Crystal record: Eu4SrSe5 (C2/m)

The starting structure is Materials Project mp-1218290.

VASP relaxed the atoms and the lattice in PBE+U, with PBE PAW potentials (Se, Sr_sv, Eu), a 520 eV cutoff, Gaussian smearing of 0.05 eV, U = 6 eV on Eu f and 5×5×5 k-points along the computed cell's own vectors. The spins are collinear and spin–orbit coupling is left out, so no moment has an orbital part. An atom's moment is the part within a sphere round it, so the atoms' moments needn't add up to the cell's. In a test, a search of spin orders like the one below ended with antiparallel spins for three in four known antiferromagnets, and with parallel ones for seven in eight ferromagnets.

Computing times, on virtual CPUs of a shared Intel Xeon server
Method | k-points | Work | Runs | Total CPU time
PBE+U (VASP) | 5×5×5 | 1 cell of 10 atoms, relaxed | 7 | 55 h
A total includes any relaxation, mostly from another method's geometry, and further runs for band edges, spin states, other properties or references, whose cells and meshes can differ.

The PBE+U formation energy is against the pure elements, each relaxed by the same method. It includes the fitted corrections of Wang et al. (2021) that the Materials Project uses: −0.472 eV for each Se. In a test on known compounds, such values lay typically 0.05 eV per atom from measured enthalpies, and over 0.18 in one case of ten. It doesn't show whether the crystal is stable against other compounds.

The crystal is monoclinic (C2/m). Its 10-atom cell in fractional coordinates:
a, b, c = 4.424, 7.659, 9.888 Å; α, β, γ = 75.03°, 102.92°, 106.78°
Se 0.7996 0.9002 0.6989
Se 0.2004 0.0998 0.3011
Se 0.6008 0.3023 0.8992
Se 0 0.5 0.5
Se 0.3992 0.6977 0.1008
Sr 0 0 0
Eu 0.4001 0.2005 0.5997
Eu 0.8 0.3994 0.2005
Eu 0.2 0.6006 0.7995
Eu 0.5999 0.7995 0.4003

Spin moments in μB, in the same order of atoms:
PBE+U: −0.05 −0.05 −0.04 −0.06 −0.04 0.00 6.73 6.73 6.73 6.73

Net spin moment of the 10-atom cell: PBE+U gives 28.00 μB
Formation energy: PBE+U gives −2.278 eV/atom
Volume: PBE+U gives 30.58 Å³ per atom

In PBE+U the state given has parallel spins, and a gap at the computed k-points. Its spins started with sizes of 7 μB on Eu. The crystal was first relaxed from a start with parallel spins, and two other patterns of signs were then tried at that geometry. The first state is the one given. The nearest other had antiparallel spins that cancel, and lay within 1 meV per atom of Eu of it, above or below. So small a difference leaves the true order open. The relaxation kept the symmetry of the atoms and their starting spins. Any distortions of under 0.02 Å were then averaged out.